Relaxed structures: PtHgIn

Biaxial strain was applied to PtHgIn in the (0001) plane. Positive strain is tensile. Indices refer to the conventional cell of the ordered crystal (P3m1). On the cubic axes of the simpler crystal in which In and Hg aren't told apart, (0001) is of the type {111}. The atoms and the rest of the lattice relaxed, so that the only stress is the imposed one.

PtHgIn (P3m1), relaxed in r2SCAN (VASP):
{"group": "P3m1", "cell": {"a": 4.57, "c": 11.056}, "sites": [["Hg", "1a", 0, 0, 0.5825], ["Hg", "1b", "1/3", "2/3", 0.7499], ["Hg", "1c", "2/3", "1/3", 0.4212], ["In", "1a", 0, 0, 0.0788], ["In", "1b", "1/3", "2/3", 0.2549], ["In", "1c", "2/3", "1/3", 0.9204], ["Pt", "1a", 0, 0, 0.3234], ["Pt", "1b", "1/3", "2/3", 0.0061], ["Pt", "1c", "2/3", "1/3", 0.6753]]}

PtHgIn (P3m1), relaxed in PBEsol (GPAW):
{"group": "P3m1", "cell": {"a": 4.521, "c": 10.98}, "sites": [["Hg", "1a", 0, 0, 0.5826], ["Hg", "1b", "1/3", "2/3", 0.7501], ["Hg", "1c", "2/3", "1/3", 0.4213], ["In", "1a", 0, 0, 0.0801], ["In", "1b", "1/3", "2/3", 0.2549], ["In", "1c", "2/3", "1/3", 0.919], ["Pt", "1a", 0, 0, 0.3252], ["Pt", "1b", "1/3", "2/3", 0.0056], ["Pt", "1c", "2/3", "1/3", 0.6737]]}

PtHgIn (P3m1), -1.2% biaxial strain in the (0001) plane, relaxed in r2SCAN (VASP):
{"group": "P3m1", "cell": {"a": 4.515, "c": 11.217}, "sites": [["Hg", "1a", 0, 0, 0.5798], ["Hg", "1b", "1/3", "2/3", 0.7541], ["Hg", "1c", "2/3", "1/3", 0.4239], ["In", "1a", 0, 0, 0.0811], ["In", "1b", "1/3", "2/3", 0.2519], ["In", "1c", "2/3", "1/3", 0.9176], ["Pt", "1a", 0, 0, 0.3231], ["Pt", "1b", "1/3", "2/3", 0.0062], ["Pt", "1c", "2/3", "1/3", 0.6746]]}

PtHgIn (P3m1), -1.2% biaxial strain in the (0001) plane, relaxed in PBEsol (GPAW):
{"group": "P3m1", "cell": {"a": 4.467, "c": 11.14}, "sites": [["Hg", "1a", 0, 0, 0.5797], ["Hg", "1b", "1/3", "2/3", 0.7541], ["Hg", "1c", "2/3", "1/3", 0.424], ["In", "1a", 0, 0, 0.0825], ["In", "1b", "1/3", "2/3", 0.252], ["In", "1c", "2/3", "1/3", 0.9164], ["Pt", "1a", 0, 0, 0.3249], ["Pt", "1b", "1/3", "2/3", 0.0058], ["Pt", "1c", "2/3", "1/3", 0.6732]]}

PtHgIn (P3m1), -2.4% biaxial strain in the (0001) plane, relaxed in r2SCAN (VASP):
{"group": "P3m1", "cell": {"a": 4.46, "c": 11.396}, "sites": [["Hg", "1a", 0, 0, 0.5774], ["Hg", "1b", "1/3", "2/3", 0.758], ["Hg", "1c", "2/3", "1/3", 0.4264], ["In", "1a", 0, 0, 0.0836], ["In", "1b", "1/3", "2/3", 0.2492], ["In", "1c", "2/3", "1/3", 0.9148], ["Pt", "1a", 0, 0, 0.3227], ["Pt", "1b", "1/3", "2/3", 0.0065], ["Pt", "1c", "2/3", "1/3", 0.674]]}

PtHgIn (P3m1), -2.4% biaxial strain in the (0001) plane, relaxed in PBEsol (GPAW):
{"group": "P3m1", "cell": {"a": 4.413, "c": 11.308}, "sites": [["Hg", "1a", 0, 0, 0.577], ["Hg", "1b", "1/3", "2/3", 0.7576], ["Hg", "1c", "2/3", "1/3", 0.4265], ["In", "1a", 0, 0, 0.0849], ["In", "1b", "1/3", "2/3", 0.2494], ["In", "1c", "2/3", "1/3", 0.9138], ["Pt", "1a", 0, 0, 0.3246], ["Pt", "1b", "1/3", "2/3", 0.006], ["Pt", "1c", "2/3", "1/3", 0.6727]]}

PtHgIn (P3m1), -3.6% biaxial strain in the (0001) plane, relaxed in r2SCAN (VASP):
{"group": "P3m1", "cell": {"a": 4.406, "c": 11.706}, "sites": [["Hg", "1a", 0, 0, 0.5747], ["Hg", "1b", "1/3", "2/3", 0.762], ["Hg", "1c", "2/3", "1/3", 0.4299], ["In", "1a", 0, 0, 0.0873], ["In", "1b", "1/3", "2/3", 0.2458], ["In", "1c", "2/3", "1/3", 0.9105], ["Pt", "1a", 0, 0, 0.3217], ["Pt", "1b", "1/3", "2/3", 0.0069], ["Pt", "1c", "2/3", "1/3", 0.6737]]}

PtHgIn (P3m1), -3.6% biaxial strain in the (0001) plane, relaxed in PBEsol (GPAW):
{"group": "P3m1", "cell": {"a": 4.359, "c": 11.607}, "sites": [["Hg", "1a", 0, 0, 0.574], ["Hg", "1b", "1/3", "2/3", 0.7614], ["Hg", "1c", "2/3", "1/3", 0.4298], ["In", "1a", 0, 0, 0.0888], ["In", "1b", "1/3", "2/3", 0.246], ["In", "1c", "2/3", "1/3", 0.9097], ["Pt", "1a", 0, 0, 0.3242], ["Pt", "1b", "1/3", "2/3", 0.0063], ["Pt", "1c", "2/3", "1/3", 0.6722]]}

PtHgIn (P3m1), -3.6% biaxial strain in the (0001) plane, other dimensions held, relaxed in r2SCAN (VASP):
{"group": "P3m1", "cell": {"a": 4.406, "c": 11.055}, "sites": [["Hg", "1a", 0, 0, 0.5786], ["Hg", "1b", "1/3", "2/3", 0.7559], ["Hg", "1c", "2/3", "1/3", 0.4243], ["In", "1a", 0, 0, 0.0828], ["In", "1b", "1/3", "2/3", 0.2508], ["In", "1c", "2/3", "1/3", 0.9162], ["Pt", "1a", 0, 0, 0.3246], ["Pt", "1b", "1/3", "2/3", 0.006], ["Pt", "1c", "2/3", "1/3", 0.6731]]}

PtHgIn (P3m1), -3.6% biaxial strain in the (0001) plane, other dimensions held, relaxed in PBEsol (GPAW):
{"group": "P3m1", "cell": {"a": 4.359, "c": 10.979}, "sites": [["Hg", "1a", 0, 0, 0.5783], ["Hg", "1b", "1/3", "2/3", 0.7559], ["Hg", "1c", "2/3", "1/3", 0.4246], ["In", "1a", 0, 0, 0.0839], ["In", "1b", "1/3", "2/3", 0.2507], ["In", "1c", "2/3", "1/3", 0.9153], ["Pt", "1a", 0, 0, 0.3259], ["Pt", "1b", "1/3", "2/3", 0.0056], ["Pt", "1c", "2/3", "1/3", 0.6722]]}
